Relaxed structures: Cd4Hg2S4TeSe

Biaxial strain was applied to Cd4Hg2S4TeSe in the (001) plane. Positive strain is tensile. Indices refer to the conventional cell of the ordered crystal (P1). The atoms and the rest of the lattice relaxed, so that the only stress is the imposed one.

Cd4Hg2S4TeSe (P1), relaxed in r2SCAN (our DFT code):
12
Lattice="7.3937 0.0055 0.0002 -2.4383 6.9781 -0.0003 -3.6925 -0.0064 6.4203" pbc="T T T"
S 0.003 2.623 0.007
Hg 7.343 0.041 0.061
Hg 2.422 3.526 0.145
S 2.472 6.117 0.058
Cd -1.317 3.557 1.956
Cd 3.65 0.032 2.093
S -1.198 6.103 2.11
S 3.724 2.6 2.152
Te 0.007 2.617 4.253
Cd 2.657 3.485 4.282
Se 2.483 6.122 4.275
Cd -2.348 6.802 4.29

Cd4Hg2S4TeSe (P1), relaxed in PBEsol (our DFT code):
12
Lattice="7.3282 0.0001 -0.0002 -2.4217 6.9142 0.0003 -3.6602 -0.0033 6.3605" pbc="T T T"
S 0.002 2.596 0.007
Hg 7.279 0.035 0.062
Hg 2.392 3.497 0.149
S 2.448 6.057 0.055
Cd -1.306 3.521 1.941
Cd 3.618 0.029 2.07
S 3.688 2.573 2.129
S -1.192 6.046 2.088
Te 0.004 2.593 4.217
Cd 2.631 3.448 4.241
Se 2.455 6.064 4.235
Cd -2.331 6.741 4.248

Cd4Hg2S4TeSe (P1), +1.5% biaxial strain in the (001) plane, relaxed in r2SCAN (our DFT code):
12
Lattice="7.505 0.0056 -0.0002 -2.475 7.0832 -0.0002 -3.7485 -0.0066 6.3267" pbc="T T T"
S 0.014 2.654 0.012
Hg 7.441 0.055 0.063
Hg 2.437 3.591 0.134
S 2.525 6.199 0.06
Cd -1.353 3.618 1.933
Cd 3.694 0.045 2.063
S 3.792 2.631 2.115
S -1.2 6.182 2.077
Te 0.027 2.642 4.191
Cd 2.682 3.549 4.216
Se 2.537 6.202 4.213
Cd -2.399 6.914 4.227

Cd4Hg2S4TeSe (P1), +1.5% biaxial strain in the (001) plane, relaxed in PBEsol (our DFT code):
12
Lattice="7.4381 0.0001 -0.0002 -2.4581 7.0179 0.0002 -3.715 -0.0034 6.2676" pbc="T T T"
S 0.014 2.627 0.013
Hg 7.375 0.048 0.063
Hg 2.407 3.561 0.137
S 2.5 6.138 0.058
Cd -1.342 3.583 1.918
Cd 3.661 0.042 2.041
S 3.755 2.604 2.092
S -1.194 6.125 2.056
Te 0.024 2.617 4.154
Cd 2.656 3.51 4.177
Se 2.509 6.142 4.174
Cd -2.381 6.851 4.186

Cd4Hg2S4TeSe (P1), +1.5% biaxial strain in the (001) plane, relaxed in LDA (CP2K):
12
Lattice="7.3929 0.0017 -0.0043 -2.4416 6.9748 0.0041 -3.6959 -0.0019 6.2311" pbc="T T T"
S 0.02 2.605 0.008
Hg 7.332 0.048 0.059
S 2.493 6.098 0.054
Hg 2.384 3.547 0.151
Cd -1.326 3.555 1.909
Cd 3.644 0.039 2.028
S -1.187 6.087 2.041
S 3.731 2.591 2.074
Te 0.018 2.606 4.14
Cd 2.631 3.496 4.146
Se 2.491 6.109 4.154
Cd -2.373 6.816 4.157

Cd4Hg2S4TeSe (P1), +3% biaxial strain in the (001) plane, relaxed in r2SCAN (our DFT code):
12
Lattice="7.6159 0.0056 -0.0001 -2.5116 7.1879 -0.0007 -3.8037 -0.0071 6.2412" pbc="T T T"
S 0.023 2.687 0.016
Hg 7.543 0.067 0.064
Hg 2.454 3.654 0.124
S 2.575 6.282 0.061
Cd -1.387 3.677 1.913
Cd 3.741 0.055 2.036
S -1.205 6.263 2.048
S 3.859 2.663 2.083
Te 0.045 2.668 4.135
Cd 2.708 3.611 4.157
Se 2.589 6.282 4.156
Cd -2.449 7.025 4.168

Cd4Hg2S4TeSe (P1), +3% biaxial strain in the (001) plane, relaxed in PBEsol (our DFT code):
12
Lattice="7.548 0.0001 0.0013 -2.4944 7.1216 -0.0015 -3.7687 -0.0045 6.1808" pbc="T T T"
S 0.023 2.659 0.017
Hg 7.475 0.059 0.064
Hg 2.425 3.623 0.127
S 2.55 6.22 0.06
Cd -1.376 3.642 1.896
Cd 3.707 0.052 2.015
S -1.199 6.205 2.026
S 3.821 2.636 2.059
Te 0.043 2.643 4.096
Cd 2.683 3.571 4.119
Se 2.562 6.221 4.116
Cd -2.429 6.961 4.127

Cd4Hg2S4TeSe (P1), +3% biaxial strain in the (001) plane, relaxed in LDA (CP2K):
12
Lattice="7.5021 0.0017 -0.0051 -2.4777 7.0779 0.0047 -3.751 -0.0018 6.1421" pbc="T T T"
S 0.03 2.636 0.015
Hg 7.429 0.059 0.057
Hg 2.398 3.611 0.142
S 2.544 6.178 0.057
Cd -1.361 3.617 1.888
Cd 3.688 0.05 2
S 3.797 2.623 2.038
S -1.19 6.167 2.009
Te 0.037 2.631 4.082
Cd 2.657 3.557 4.084
Se 2.544 6.187 4.095
Cd -2.422 6.925 4.097

Cd4Hg2S4TeSe (P1), +4.5% biaxial strain in the (001) plane, relaxed in r2SCAN (our DFT code):
12
Lattice="7.7268 0.0057 0.001 -2.5481 7.2926 -0.0021 -3.8582 -0.008 6.1647" pbc="T T T"
S 0.029 2.722 0.018
Hg 7.65 0.076 0.065
Hg 2.475 3.716 0.114
S 2.621 6.367 0.061
Cd -1.419 3.735 1.894
Cd 3.79 0.064 2.011
S -1.212 6.345 2.023
S 3.924 2.697 2.056
Te 0.06 2.696 4.085
Cd 2.736 3.671 4.104
Se 2.64 6.363 4.104
Cd -2.497 7.135 4.117

Cd4Hg2S4TeSe (P1), +4.5% biaxial strain in the (001) plane, relaxed in PBEsol (our DFT code):
12
Lattice="7.6579 0.0001 0.0016 -2.5307 7.2253 -0.0022 -3.8233 -0.005 6.0996" pbc="T T T"
S 0.032 2.693 0.022
Hg 7.577 0.068 0.063
Hg 2.442 3.687 0.119
S 2.597 6.303 0.06
Cd -1.408 3.702 1.878
Cd 3.753 0.06 1.989
S 3.887 2.669 2.028
S -1.206 6.286 1.997
Te 0.06 2.67 4.044
Cd 2.712 3.631 4.063
Se 2.613 6.3 4.062
Cd -2.477 7.069 4.071

Cd4Hg2S4TeSe (P1), +4.5% biaxial strain in the (001) plane, relaxed in LDA (CP2K):
12
Lattice="7.6114 0.0017 -0.0053 -2.5138 7.1809 0.0047 -3.8056 -0.0019 6.0619" pbc="T T T"
S 0.039 2.67 0.019
Hg 7.53 0.068 0.057
Hg 2.418 3.671 0.134
S 2.591 6.26 0.058
Cd -1.393 3.675 1.869
Cd 3.734 0.059 1.974
S 3.862 2.656 2.007
S -1.198 6.248 1.982
Te 0.053 2.659 4.029
Cd 2.684 3.617 4.029
Se 2.594 6.267 4.041
Cd -2.47 7.034 4.043

Cd4Hg2S4TeSe (P1), +4.5% biaxial strain in the (001) plane, other dimensions held, relaxed in r2SCAN (our DFT code):
12
Lattice="7.7268 0.0057 0.0003 -2.5481 7.2926 -0.0004 -3.8588 -0.0067 6.4205" pbc="T T T"
S 0.008 2.739 0.016
Hg -0.044 0.045 0.063
Hg 2.51 3.697 0.123
S 2.595 6.385 0.055
Cd -1.397 3.722 1.97
Cd 3.811 0.047 2.087
S 3.901 2.716 2.148
S -1.238 6.362 2.116
Te 0.032 2.718 4.257
Cd 2.754 3.65 4.282
Se 2.619 6.374 4.272
Cd -2.482 7.13 4.292

Cd4Hg2S4TeSe (P1), +4.5% biaxial strain in the (001) plane, other dimensions held, relaxed in PBEsol (our DFT code):
12
Lattice="7.6579 0.0001 -0.0003 -2.5307 7.2253 0.0003 -3.8249 -0.0034 6.3605" pbc="T T T"
S 0.01 2.71 0.017
Hg -0.048 0.045 0.062
Hg 2.479 3.667 0.127
S 2.571 6.319 0.054
Cd -1.384 3.686 1.955
Cd 3.775 0.044 2.066
S 3.863 2.689 2.123
S -1.234 6.303 2.094
Te 0.03 2.692 4.22
Cd 2.727 3.611 4.242
Se 2.589 6.313 4.234
Cd -2.464 7.066 4.25

Cd4Hg2S4TeSe (P1), +4.5% biaxial strain in the (001) plane, other dimensions held, relaxed in LDA (CP2K):
12
Lattice="7.6114 0.0017 -0.004 -2.5138 7.1809 0.0041 -3.8048 -0.002 6.3259" pbc="T T T"
S 0.019 2.686 0.015
Hg -0.052 0.044 0.063
Hg 2.451 3.653 0.142
S 2.566 6.276 0.051
Cd -1.368 3.661 1.948
Cd 3.756 0.042 2.055
S 3.839 2.675 2.102
S -1.224 6.265 2.076
Te 0.026 2.68 4.207
Cd 2.703 3.595 4.211
Se 2.573 6.278 4.215
Cd -2.454 7.028 4.222
